Relaxed structures: HgSiS

In HgSiS, every Hg atom was replaced by Zn or Cd. Each began in the structure of HgSiS, and the atoms and the lattice relaxed within its symmetry.

HgSiS (P3m1), relaxed in rev-vdW-DF2 (VASP):
{"group": "P3m1", "cell": {"a": 3.31, "c": 7.427}, "sites": [["Hg", "1b", "1/3", "2/3", 0.9977], ["S", "1a", 0, 0, 0.5575], ["Si", "1c", "2/3", "1/3", 0.379]]}

ZnSiS (P3m1), relaxed in r2SCAN+rVV10 (VASP):
{"group": "P3m1", "cell": {"a": 3.405, "c": 4.844}, "sites": [["S", "1a", 0, 0, 0.6278], ["Si", "1c", "2/3", "1/3", 0.3235], ["Zn", "1b", "1/3", "2/3", 0.9827]]}

CdSiS (P3m1), unstable to distortion according to a learned potential, relaxed in r2SCAN+rVV10 (VASP):
{"group": "P3m1", "cell": {"a": 3.193, "c": 7.363}, "sites": [["Cd", "1b", "1/3", "2/3", 0.0195], ["S", "1a", 0, 0, 0.5478], ["Si", "1c", "2/3", "1/3", 0.3668]]}

ZnSiS (P3m1), held on the lattice of HgSiS, relaxed in rev-vdW-DF2 (VASP):
{"group": "P3m1", "cell": {"a": 3.31, "c": 7.425}, "sites": [["S", "1a", 0, 0, 0.5266], ["Si", "1c", "2/3", "1/3", 0.3484], ["Zn", "1b", "1/3", "2/3", 0.0591]]}

ZnSiS (P3m1), held on the lattice of HgSiS, relaxed in r2SCAN+rVV10 (VASP):
{"group": "P3m1", "cell": {"a": 3.287, "c": 7.45}, "sites": [["S", "1a", 0, 0, 0.5189], ["Si", "1c", "2/3", "1/3", 0.3435], ["Zn", "1b", "1/3", "2/3", 0.0716]]}
